Relaxed structures from a DFT study of P on W's site in WO3 (P21/c)

They can include metastable forms and reference structures, such as a clean host or a free molecule. Learned potentials proposed many of the starting structures, and made any amorphous part.

A periodic cell (O120PW39, charge +1), relaxed in r2SCAN:
160
Lattice="5.0934 -10.3897 7.7434 -10.3788 -5.1948 -7.7494 5.4774 -10.3897 -7.7316" pbc="T T T"
O -2.707 -14.447 -13.51
O -1.044 -16.496 -11.552
O -6.165 -11.432 -11.593
O -3.824 -14.876 -11.388
O -2.543 -12.833 -9.954
O 0.04 -18.387 -9.906
O -2.554 -17.993 -9.919
W 1.546 -14.216 -9.941
O 0.039 -13.21 -9.873
W -3.735 -14.237 -9.821
O -5.261 -13.188 -9.814
O -7.497 -10.23 -9.502
W -1.054 -21.991 -9.406
O -2.231 -20.596 -9.429
O 0.473 -15.804 -9.385
W -6.302 -11.611 -9.382
W -1.094 -11.623 -9.397
O -4.817 -10.564 -9.38
O -2.235 -10.217 -9.437
W -1.05 -16.805 -9.349
O -2.206 -15.417 -9.28
O -4.865 -15.795 -9.18
O 1.576 -13.965 -7.752
O -3.702 -8.7 -7.774
O -1.137 -22.424 -7.699
O 1.565 -19.159 -7.749
O -3.738 -13.909 -7.664
O -6.406 -11.958 -7.661
O -1.14 -11.989 -7.678
O 4.155 -12.014 -7.666
O -6.404 -6.872 -7.687
O -1.084 -17.259 -7.65
P 0.917 -24.556 -6.407
O -7.944 -5.435 -6.226
O -0.014 -20.619 -6.084
W 1.464 -19.591 -6.052
O -0.031 -15.379 -6.065
O -5.317 -10.098 -6.077
O 5.245 -10.108 -6.13
W 1.461 -9.207 -6.065
W -3.719 -9.036 -6.058
O -5.328 -5.026 -6.086
O 2.597 -21.083 -6.038
O -2.646 -15.778 -6.009
O 2.631 -15.759 -5.975
O 5.217 -15.361 -6.041
W -3.826 -14.4 -5.985
W 1.474 -14.33 -6.041
O 2.634 -10.577 -6.023
O -2.657 -10.533 -6.014
O -0.071 -10.17 -6.035
O 0.448 -23.276 -5.695
W -1.233 -22.135 -5.563
O 0.375 -12.762 -5.573
O 5.689 -12.757 -5.567
O -2.284 -18.356 -5.502
O 3.025 -18.417 -5.527
O 0.405 -18 -5.534
W -1.1 -16.952 -5.511
W 4.114 -16.96 -5.514
O -2.304 -13.162 -5.483
O 3.016 -13.138 -5.497
O -4.889 -12.735 -5.492
W -1.173 -11.764 -5.501
W 4.186 -11.747 -5.509
W -6.274 -11.576 -5.536
O -7.597 -7.978 -5.542
O 2.999 -8.007 -5.52
O -2.265 -7.938 -5.522
O -4.9 -7.567 -5.537
O 0.411 -7.567 -5.55
W -6.473 -6.558 -5.515
W -1.064 -6.515 -5.522
O 4.065 -21.766 -3.879
O 1.416 -19.828 -3.919
O -3.862 -14.623 -3.868
O 1.371 -14.604 -3.902
O 6.681 -14.592 -3.902
O -3.87 -9.414 -3.91
O 1.394 -9.425 -3.9
O -3.924 -4.228 -3.92
O 4.109 -16.571 -3.803
O -1.159 -16.529 -3.812
O -1.182 -11.369 -3.785
O 4.156 -11.342 -3.797
O -6.456 -11.238 -3.827
O -1.133 -6.138 -3.815
O -5.489 -13.157 -2.302
W 1.361 -19.376 -2.215
W 6.645 -19.404 -2.191
O -0.151 -18.378 -2.188
O -2.757 -18.003 -2.208
O 2.537 -18.002 -2.201
O 7.798 -17.997 -2.172
W -3.973 -14.182 -2.154
W 1.358 -14.201 -2.189
W 6.662 -14.195 -2.194
O 2.528 -12.827 -2.205
W -3.917 -9 -2.206
W 1.38 -9 -2.197
O -2.744 -7.62 -2.198
O 2.538 -7.618 -2.2
W 1.374 -3.814 -2.197
O -2.76 -2.437 -2.205
O 5.124 -18.388 -2.141
O -0.168 -13.193 -2.13
O 5.139 -13.184 -2.118
O -2.777 -12.821 -2.131
O -0.154 -8.003 -2.142
O -0.164 -2.825 -2.147
O 5.53 -20.994 -1.729
O 8.138 -20.619 -1.679
O -5.041 -15.82 -1.723
O 2.861 -15.422 -1.689
O -5.02 -10.588 -1.653
O -2.422 -10.227 -1.676
O 2.847 -10.233 -1.674
O -2.408 -5.03 -1.707
W -1.267 -16.78 -1.629
W 4.049 -16.796 -1.638
O 0.257 -15.784 -1.639
O 5.553 -15.769 -1.643
O -2.446 -15.41 -1.623
W -1.249 -11.608 -1.629
W 4.036 -11.613 -1.599
O 0.248 -10.582 -1.608
W -1.233 -6.411 -1.637
O 0.281 -5.406 -1.646
O -4.288 -13.918 -0.131
O 6.618 -19.182 -0.027
O 1.356 -13.963 -0.026
O 6.689 -13.946 0
O 1.418 -8.687 -0.01
O 1.365 -3.593 -0.044
O 3.97 -17.204 0.072
O 3.869 -12.072 0.092
O -1.356 -12.026 0.102
O -1.328 -6.808 0.073
O 2.47 -15.737 1.729
O 5.091 -15.372 1.66
W 1.249 -14.393 1.675
W 6.547 -14.251 1.715
O 2.417 -10.538 1.718
O 5.023 -10.184 1.713
O -0.207 -10.056 1.729
W 1.489 -8.934 1.723
O 2.426 -5.388 1.728
W 1.269 -3.991 1.666
O 7.756 -15.77 1.795
O 0.054 -12.822 2.133
O 5.443 -12.771 2.148
W -1.164 -11.474 2.115
W 3.852 -11.742 2.215
O 2.892 -7.93 2.211
O 0.225 -7.528 2.167
O 2.712 -13.14 2.265
O 6.47 -14.596 3.827
O 1.235 -9.372 3.814
O 3.883 -11.366 3.92
W 3.832 -11.628 6.098

A periodic cell (O120PW39, charge +3), relaxed in r2SCAN:
160
Lattice="5.0934 -10.3897 7.7434 -10.3788 -5.1948 -7.7494 5.4774 -10.3897 -7.7316" pbc="T T T"
O -4.236 -14.825 -13.135
O -3.185 -15.673 -12.641
O -0.975 -16.635 -11.58
O -6.227 -11.375 -11.588
O -2.6 -18.017 -9.969
O 0.02 -18.405 -9.877
W 1.558 -14.235 -9.938
O -5.219 -13.267 -9.877
O 0.027 -13.227 -9.893
O -2.592 -12.866 -9.886
O -2.238 -20.584 -9.493
O -4.797 -15.795 -9.457
O -2.275 -15.429 -9.532
O -2.217 -10.252 -9.49
O -7.493 -10.24 -9.484
W -1.082 -21.969 -9.414
W -1.069 -16.84 -9.411
O 0.421 -15.803 -9.397
W -6.316 -11.614 -9.423
W -1.031 -11.639 -9.399
O -4.801 -10.62 -9.42
W -3.723 -14.15 -9.31
O 1.573 -19.158 -7.797
O 1.537 -14.013 -7.753
O -3.68 -8.816 -7.794
O -1.231 -22.347 -7.71
O -1.209 -17.192 -7.697
O -6.398 -12.027 -7.712
O -1.114 -12.029 -7.683
O -6.429 -6.886 -7.667
O -3.723 -13.897 -7.578
O 4.158 -11.982 -7.63
P 1.492 -23.933 -6.184
O -0.113 -20.483 -6.113
W 1.451 -19.58 -6.097
O -0.142 -15.393 -6.101
O 5.203 -15.387 -6.084
W 1.368 -14.431 -6.059
O 0.075 -10.251 -6.075
O -5.315 -10.207 -6.096
W -3.759 -9.19 -6.09
W 1.508 -9.166 -6.08
O -7.921 -5.605 -6.096
O -5.318 -5.104 -6.094
O 2.59 -20.996 -6.042
O 2.573 -15.821 -5.998
O -2.597 -10.609 -6.021
O 2.845 -10.514 -6.028
O -2.721 -15.801 -5.925
O 0.45 -22.921 -5.812
O 5.693 -12.731 -5.661
O 2.853 -23.602 -5.626
W -1.308 -22.02 -5.572
O 0.403 -17.942 -5.586
W -3.872 -14.458 -5.59
O 0.422 -12.806 -5.562
W -6.394 -11.707 -5.562
O -4.801 -7.638 -5.596
O 0.447 -7.598 -5.62
O -2.301 -18.417 -5.528
O 2.994 -18.4 -5.517
W -1.154 -17.026 -5.507
W 4.08 -16.964 -5.528
O -2.267 -13.205 -5.453
O -4.896 -12.77 -5.51
W 4.048 -11.915 -5.518
W -1.137 -11.81 -5.516
O -7.516 -8.163 -5.472
O -2.231 -8.047 -5.533
O 3.051 -7.979 -5.528
W -6.41 -6.733 -5.531
W -1.125 -6.611 -5.543
O 2.996 -13.305 -5.422
O 1.367 -19.81 -3.941
O 1.343 -14.657 -3.893
O 6.597 -14.611 -3.927
O -3.898 -9.451 -3.924
O 1.426 -9.428 -3.937
O -3.9 -4.242 -3.918
O 4.074 -21.833 -3.841
O -1.183 -16.601 -3.803
O 4.115 -16.571 -3.822
O -3.891 -14.632 -3.77
O -6.472 -11.365 -3.847
O -1.131 -11.373 -3.813
O 4.137 -11.415 -3.831
O -1.129 -6.211 -3.838
W 1.389 -19.423 -2.231
W 6.66 -19.401 -2.21
O 5.131 -18.411 -2.151
O -2.764 -18.02 -2.196
O 2.536 -18.027 -2.222
O 7.817 -18.01 -2.226
W 1.358 -14.221 -2.188
W 6.617 -14.209 -2.219
O 2.515 -12.821 -2.188
W -3.912 -9.021 -2.221
W 1.391 -9.003 -2.236
O -0.151 -8.027 -2.166
O -2.756 -7.634 -2.24
O 2.546 -7.621 -2.227
W 1.357 -3.823 -2.196
O -2.765 -2.451 -2.155
O -0.151 -18.415 -2.121
O -5.438 -13.215 -2.086
O -0.168 -13.21 -2.14
O 5.089 -13.217 -2.124
O -2.77 -12.818 -2.138
O -0.169 -2.819 -2.108
W -3.908 -14.169 -1.901
O 5.555 -21.008 -1.683
O 8.15 -20.626 -1.694
W 4.044 -16.818 -1.652
O 5.554 -15.807 -1.652
O 2.861 -15.436 -1.704
W -1.193 -11.585 -1.664
W 4.038 -11.613 -1.666
O -5.023 -10.606 -1.671
O -2.396 -10.223 -1.731
O 2.888 -10.211 -1.726
W -1.235 -6.438 -1.66
O 0.271 -5.421 -1.659
O -2.426 -5.061 -1.723
W -1.237 -16.848 -1.63
O -5.032 -15.8 -1.624
O 0.244 -15.806 -1.632
O -2.434 -15.436 -1.629
O 0.314 -10.598 -1.646
O 6.689 -19.182 -0.047
O 1.355 -14.016 -0.026
O 6.627 -13.957 -0.033
O -1.324 -11.998 0.044
O 1.36 -8.768 -0.036
O -1.339 -6.843 0.045
O 1.394 -3.616 -0.038
O 3.958 -17.235 0.053
O -3.965 -13.86 0.066
O 3.963 -11.959 0.055
O 2.455 -15.821 1.738
O 5.027 -15.381 1.65
W 1.232 -14.465 1.67
W 6.428 -14.244 1.68
O 2.382 -10.607 1.722
O -0.248 -10.201 1.734
W 1.331 -9.037 1.688
O 2.395 -5.454 1.718
W 1.251 -4.009 1.665
O 7.652 -15.758 1.798
O 4.999 -10.148 1.797
O 0.104 -12.868 2.147
O 5.442 -12.729 2.131
O 0.188 -7.587 2.14
O 2.766 -13.218 2.226
W 3.789 -11.76 2.224
W -1.258 -11.673 2.162
O 2.829 -8.021 2.166
O 6.431 -14.582 3.831
O 1.212 -9.42 3.813
O 3.87 -11.403 3.94
W 3.843 -11.622 6.114

A periodic cell (O120PW39, atomic moments summing to 0.9 μB), relaxed in r2SCAN:
160
Lattice="5.0934 -10.3897 7.7434 -10.3788 -5.1948 -7.7494 5.4774 -10.3897 -7.7316" pbc="T T T"
O -4.778 -15.349 -13.828
O -6.106 -11.497 -11.605
O -1.072 -16.488 -11.548
O -3.677 -14.68 -11.492
O 0.007 -18.387 -9.932
O -2.589 -17.995 -9.908
W -3.749 -14.236 -9.85
W 1.531 -14.209 -9.932
O 0.005 -13.211 -9.893
O -5.3 -13.231 -9.825
O -2.601 -12.803 -9.828
O -7.494 -10.231 -9.511
W -1.075 -21.997 -9.407
O -2.246 -20.608 -9.427
W -1.073 -16.805 -9.357
O 0.452 -15.806 -9.379
W -6.32 -11.63 -9.384
W -1.103 -11.627 -9.371
O -4.818 -10.605 -9.389
O -2.232 -10.202 -9.4
O -4.838 -15.818 -9.288
O -2.224 -15.409 -9.3
O 1.488 -19.114 -7.78
O 1.511 -13.934 -7.752
O -3.797 -8.732 -7.759
O -1.145 -22.433 -7.699
O -1.123 -17.26 -7.659
O -3.794 -13.928 -7.657
O -6.441 -11.989 -7.668
O -1.119 -12.009 -7.654
O 4.169 -11.988 -7.659
O -6.475 -6.806 -7.678
P 1.504 -24.645 -6.3
O 2.629 -20.939 -6.09
O 0.004 -20.674 -6.089
W 1.445 -19.542 -6.078
O -0.014 -15.424 -6.055
O 5.256 -15.415 -6.058
O 2.802 -10.419 -6.063
O 0.037 -10.257 -6.054
W -3.861 -9.161 -6.056
W 1.459 -9.149 -6.076
O -8.073 -5.134 -6.095
O -2.628 -15.729 -5.996
O 2.677 -15.695 -6.029
W -3.862 -14.374 -5.971
W 1.452 -14.356 -6.048
O -2.613 -10.489 -6.044
O -5.314 -10.234 -6.042
O 2.738 -23.637 -5.69
O 0.414 -23.442 -5.716
W -1.033 -22.273 -5.572
O 5.613 -12.805 -5.564
O -7.731 -7.837 -5.556
O -2.376 -18.325 -5.486
O 2.923 -18.329 -5.535
O 0.314 -18.039 -5.534
W -1.181 -16.963 -5.503
W 4.133 -16.962 -5.511
O -2.363 -13.124 -5.474
O 2.947 -13.049 -5.495
O -4.975 -12.818 -5.481
O 0.323 -12.816 -5.507
W -6.489 -11.795 -5.515
W -1.177 -11.77 -5.506
W 4.154 -11.721 -5.516
O -2.401 -7.905 -5.496
O 2.938 -7.923 -5.531
O -5.052 -7.588 -5.529
O 0.316 -7.642 -5.539
W -1.173 -6.571 -5.519
W -6.503 -6.498 -5.529
O 3.918 -21.878 -3.853
O 1.399 -19.827 -3.903
O 1.41 -14.635 -3.903
O 6.674 -14.597 -3.896
O -3.895 -9.428 -3.91
O 1.43 -9.428 -3.904
O -3.916 -4.25 -3.906
O -1.172 -16.543 -3.8
O 4.086 -16.545 -3.807
O -3.889 -14.628 -3.831
O -6.539 -11.359 -3.81
O -1.211 -11.312 -3.808
O 4.148 -11.307 -3.805
O -1.193 -6.132 -3.821
W 1.349 -19.396 -2.198
W 6.621 -19.413 -2.207
O -0.177 -18.401 -2.154
O 5.103 -18.398 -2.178
O -2.771 -18.002 -2.214
O 2.507 -18 -2.192
O 7.782 -18.018 -2.178
W 1.346 -14.2 -2.2
W 6.633 -14.201 -2.186
O -5.477 -13.187 -2.184
O -0.176 -13.2 -2.194
O -2.776 -12.781 -2.207
O 2.511 -12.811 -2.204
W -3.945 -8.996 -2.208
W 1.352 -9.005 -2.201
O -0.181 -8.005 -2.195
O -2.776 -7.612 -2.205
O 2.506 -7.611 -2.171
W 1.364 -3.818 -2.205
O -0.169 -2.82 -2.151
O -2.778 -2.439 -2.18
W -3.94 -14.171 -2.114
O 5.106 -13.202 -2.137
O 5.519 -21.006 -1.722
O 8.13 -20.618 -1.674
O -5.035 -15.799 -1.663
O -2.407 -15.401 -1.684
O 2.859 -15.41 -1.662
W -1.269 -11.594 -1.669
O -5.04 -10.592 -1.672
O 0.26 -10.605 -1.68
O -2.432 -10.201 -1.661
O 2.859 -10.216 -1.668
O 0.268 -5.412 -1.656
O -2.429 -5.029 -1.677
W -1.262 -16.79 -1.641
W 4.024 -16.804 -1.64
O 0.267 -15.794 -1.637
O 5.541 -15.794 -1.646
W 4.021 -11.612 -1.62
W -1.251 -6.411 -1.649
O -3.952 -13.908 -0.057
O 1.341 -3.579 -0.058
O 6.582 -19.146 -0.04
O 6.658 -13.995 -0.005
O 1.311 -13.929 -0.035
O -1.337 -12.047 0.032
O 1.252 -8.808 -0.034
O 3.947 -17.242 0.062
O 3.902 -12.055 0.077
O -1.328 -6.838 0.055
O -0.292 -15.385 1.649
O 2.431 -15.733 1.687
O 5.078 -15.452 1.664
W 1.246 -14.358 1.666
W 6.6 -14.437 1.697
O 2.431 -10.56 1.699
O -0.284 -10.292 1.731
O 5.035 -10.244 1.734
W 1.197 -9.239 1.675
O 2.476 -5.299 1.723
W 1.258 -3.957 1.656
O 7.817 -15.762 1.766
O 2.668 -13.137 2.235
O 0.028 -12.869 2.19
O 5.384 -12.869 2.183
W -1.488 -11.862 2.168
W 3.931 -11.804 2.234
O 2.705 -7.954 2.184
O 0.128 -7.64 2.196
O 6.467 -14.632 3.829
O 1.204 -9.436 3.818
O 3.885 -11.389 3.94
W 3.842 -11.606 6.098

A periodic cell (O120PW39, charge +2, atomic moments summing to 0.9 μB), relaxed in r2SCAN:
160
Lattice="5.0934 -10.3897 7.7434 -10.3788 -5.1948 -7.7494 5.4774 -10.3897 -7.7316" pbc="T T T"
O -2.74 -14.556 -13.549
O -6.212 -11.409 -11.588
O -1.014 -16.525 -11.535
O -3.779 -14.784 -11.454
O 0.051 -18.391 -9.894
O -2.556 -17.99 -9.904
W 1.54 -14.207 -9.93
O 0.034 -13.201 -9.881
O -2.546 -12.812 -9.924
W -3.729 -14.215 -9.85
O -5.26 -13.179 -9.828
O -7.5 -10.222 -9.48
W -1.057 -21.976 -9.394
O -2.222 -20.585 -9.411
O 0.477 -15.798 -9.372
W -6.305 -11.604 -9.372
W -1.075 -11.609 -9.38
O -4.816 -10.563 -9.385
O -2.227 -10.211 -9.404
W -1.049 -16.799 -9.348
O -2.204 -15.411 -9.315
O -4.846 -15.79 -9.247
O -3.689 -8.71 -7.751
O -1.132 -22.414 -7.684
O 1.567 -19.181 -7.732
O 1.561 -13.962 -7.741
O -3.742 -13.924 -7.682
O -1.086 -11.997 -7.665
O 4.151 -12.021 -7.666
O -1.094 -17.245 -7.646
O -6.389 -11.946 -7.65
O -6.4 -6.815 -7.642
P 0.792 -24.51 -6.44
O 5.175 -10.085 -6.175
O -8.057 -5.444 -6.18
O -0.029 -20.614 -6.059
O -2.65 -10.599 -6.054
W 1.456 -9.214 -6.052
O -5.396 -5 -6.067
O 2.587 -21.098 -6.009
W 1.46 -19.594 -6.034
O -2.662 -15.795 -6.009
O 2.627 -15.784 -5.994
O -0.044 -15.377 -6.047
O 5.226 -15.355 -6.024
W -3.822 -14.396 -6
W 1.485 -14.369 -6.039
O 2.604 -10.606 -6.017
O -0.086 -10.165 -6.016
O -5.305 -10.069 -6.042
W -3.638 -9.106 -6.048
O 0.43 -23.262 -5.663
W -1.28 -22.106 -5.558
O 5.696 -12.733 -5.574
O -7.578 -7.935 -5.554
O -2.287 -18.373 -5.507
O 3.031 -18.421 -5.525
O 0.397 -18.001 -5.535
W -1.109 -16.953 -5.505
W 4.134 -16.974 -5.507
O -2.27 -13.193 -5.504
O 3.031 -13.178 -5.491
O 0.421 -12.766 -5.529
O -4.868 -12.719 -5.501
W -1.122 -11.805 -5.491
W 4.157 -11.774 -5.514
W -6.255 -11.558 -5.529
O -2.235 -7.971 -5.529
O 2.996 -8.012 -5.521
O -4.827 -7.571 -5.459
O 0.411 -7.552 -5.542
W -6.335 -6.621 -5.487
W -1.055 -6.503 -5.519
O 4.073 -21.744 -3.856
O 1.415 -19.811 -3.899
O -3.85 -14.612 -3.882
O 1.39 -14.613 -3.897
O 6.693 -14.569 -3.9
O -3.829 -9.431 -3.901
O 1.398 -9.41 -3.898
O -3.925 -4.228 -3.909
O 4.101 -16.569 -3.802
O -1.173 -16.542 -3.804
O -1.189 -11.381 -3.785
O 4.145 -11.345 -3.81
O -6.448 -11.248 -3.817
O -1.153 -6.142 -3.811
O -5.481 -13.156 -2.289
W 1.364 -19.371 -2.193
W 6.65 -19.392 -2.186
O -2.749 -17.995 -2.177
O 2.542 -17.997 -2.181
O 7.806 -17.988 -2.156
W -3.973 -14.175 -2.179
W 1.364 -14.197 -2.188
W 6.655 -14.184 -2.191
O 2.526 -12.816 -2.186
W -3.905 -9.005 -2.197
W 1.371 -8.99 -2.192
O -2.742 -7.615 -2.175
O 2.535 -7.609 -2.181
W 1.376 -3.808 -2.186
O -2.761 -2.434 -2.192
O -0.149 -18.369 -2.142
O 5.13 -18.381 -2.134
O -0.163 -13.19 -2.13
O 5.134 -13.181 -2.122
O -2.773 -12.816 -2.121
O -0.155 -7.999 -2.14
O -0.154 -2.805 -2.145
O 5.545 -20.984 -1.722
O 8.141 -20.613 -1.673
O -5.044 -15.791 -1.707
O 2.868 -15.411 -1.679
O -5.01 -10.59 -1.651
O -2.411 -10.223 -1.662
O 2.857 -10.219 -1.674
O 0.278 -5.397 -1.657
O -2.41 -5.023 -1.687
W -1.27 -16.771 -1.608
W 4.052 -16.788 -1.631
O 0.254 -15.779 -1.645
O 5.562 -15.768 -1.649
O -2.446 -15.4 -1.615
W -1.244 -11.607 -1.618
W 4.037 -11.597 -1.609
O 0.256 -10.581 -1.612
W -1.239 -6.399 -1.627
O -4.257 -13.859 -0.107
O 6.618 -19.184 -0.012
O 1.33 -13.974 -0.011
O 6.666 -13.939 0.006
O 1.415 -8.685 0
O 1.356 -3.59 -0.036
O 3.978 -17.182 0.083
O -1.345 -12.013 0.115
O 3.899 -12.038 0.091
O -1.308 -6.804 0.083
O 2.417 -15.761 1.741
O 5.053 -15.34 1.69
W 1.238 -14.39 1.691
W 6.531 -14.225 1.723
O 2.414 -10.54 1.722
O 5.017 -10.17 1.729
O -0.202 -10.037 1.744
W 1.507 -8.927 1.73
O 2.447 -5.359 1.74
W 1.27 -3.978 1.676
O 7.708 -15.776 1.788
W -1.16 -11.448 2.138
O 2.71 -13.146 2.239
O 0.035 -12.821 2.154
O 5.444 -12.75 2.154
W 3.846 -11.732 2.214
O 2.907 -7.919 2.204
O 0.24 -7.521 2.19
O 6.481 -14.583 3.837
O 1.253 -9.36 3.821
O 3.869 -11.373 3.924
W 3.832 -11.622 6.101

A periodic cell (O48PW15, charge -1), relaxed in r2SCAN:
64
Lattice="0 -10.3897 0 10.5708 0 0.0118 5.0934 -5.1948 7.7434" pbc="T T T"
O 3.991 -6.821 0.051
O 9.186 -6.834 0.052
O 6.533 -3.685 0.097
O 3.825 -1.564 0.052
O 9.371 -1.534 0.067
P 1.267 -9.231 1.5
O 7.844 -10.396 1.633
O 5.109 -10.264 1.626
W 6.528 -9.126 1.644
O 2.507 -5.292 1.636
O 10.428 -5.141 1.641
W 1.241 -3.934 1.649
O 2.383 -10.369 1.739
O 10.579 -10.207 1.775
W 6.529 -4.023 1.822
O 7.833 -5.283 1.878
O 5.096 -5.146 1.891
O 2.5 -8.031 1.993
O 10.733 -7.874 2.016
W 3.823 -11.678 2.202
W 9.257 -11.658 2.201
O 7.966 -7.886 2.232
O 5.285 -7.714 2.213
W 3.748 -6.686 2.166
W 9.335 -6.692 2.178
O 2.631 -2.687 2.219
O 7.984 -2.571 2.171
O 10.639 -2.507 2.215
O 5.256 -2.424 2.182
O 6.484 -9.475 3.826
O 11.77 -4.285 3.841
O 3.857 -11.287 3.925
O 9.176 -11.298 3.928
O 3.642 -6.352 3.891
O 9.396 -6.31 3.898
O 6.515 -4.059 3.921
O 11.804 -9.328 3.956
O 10.163 -13.22 5.536
O 12.846 -12.781 5.503
W 6.448 -9.011 5.518
O 7.568 -7.598 5.482
W 11.729 -3.813 5.53
O 4.856 -13.205 5.618
W 11.706 -9.015 5.642
O 4.878 -8.04 5.554
W 6.422 -14.164 5.672
O 7.557 -12.749 5.666
O 10.129 -8.061 5.715
O 12.822 -7.58 5.778
O 5.328 -5.433 5.897
O 7.96 -5.032 5.941
W 9.122 -11.613 6.08
W 14.396 -11.598 6.089
O 5.341 -10.604 6.094
O 10.645 -10.642 6.081
O 7.954 -10.193 6.072
O 13.229 -10.209 6.112
W 9.127 -6.418 6.08
W 14.393 -6.426 6.079
O 10.631 -5.401 6.125
O 13.234 -4.995 6.065
O 6.363 -14.112 7.724
O 11.659 -13.877 7.687
O 6.382 -8.714 7.685

A periodic cell (O48PW15, charge -1), relaxed in r2SCAN:
64
Lattice="0 -10.3897 0 10.5708 0 0.0118 5.0934 -5.1948 7.7434" pbc="T T T"
O 3.901 -6.878 0.038
O 4.038 -1.749 0.047
O 6.536 -3.527 0.115
O 9.418 -1.436 0.059
P 1.058 -8.626 1.414
O 2.521 -10.693 1.539
O 7.957 -10.389 1.643
O 2.323 -5.482 1.617
O 5.226 -10.447 1.687
W 6.536 -9.187 1.661
O 7.699 -5.309 1.731
O 10.272 -4.943 1.706
W 1.28 -3.986 1.65
O 10.732 -9.946 1.787
O 5.018 -5.185 1.862
W 6.72 -3.622 1.856
O 2.39 -8.197 2.013
O 10.632 -7.576 1.985
W 9.55 -11.393 2.148
W 3.917 -6.528 2.143
W 3.755 -11.688 2.187
O 5.195 -7.856 2.172
O 7.894 -7.867 2.195
W 9.065 -6.444 2.16
O 2.757 -2.9 2.207
O 8.137 -2.549 2.156
O 10.783 -2.321 2.156
O 5.38 -2.539 2.348
O 6.519 -9.447 3.829
O 11.745 -4.25 3.824
O 3.759 -11.298 3.932
O 9.323 -11.197 3.878
O 3.673 -6.337 3.883
O 9.177 -6.192 3.897
O 6.671 -4.218 3.882
O 11.864 -9.548 4.047
O 4.908 -13.237 5.496
O 10.152 -13.2 5.522
O 7.59 -12.758 5.537
O 12.83 -12.789 5.539
W 6.424 -8.996 5.529
O 7.569 -7.587 5.54
W 11.693 -3.799 5.523
O 10.194 -8.062 5.599
O 4.883 -8.035 5.556
W 6.588 -3.896 5.625
W 11.872 -9.14 5.694
O 12.859 -7.585 5.755
O 5.326 -5.42 5.869
W 14.507 -11.738 6.023
O 5.373 -10.628 6.04
W 14.371 -6.391 6.05
O 13.222 -4.978 6.043
W 9.104 -11.598 6.089
O 7.958 -10.19 6.057
W 9.228 -6.579 6.079
O 10.622 -5.415 6.065
O 7.955 -5.044 6.116
O 10.625 -10.627 6.207
O 13.283 -10.227 6.19
O 6.231 -13.879 7.647
O 11.625 -13.965 7.694
O 14.324 -12.055 7.748
O 6.395 -8.771 7.681
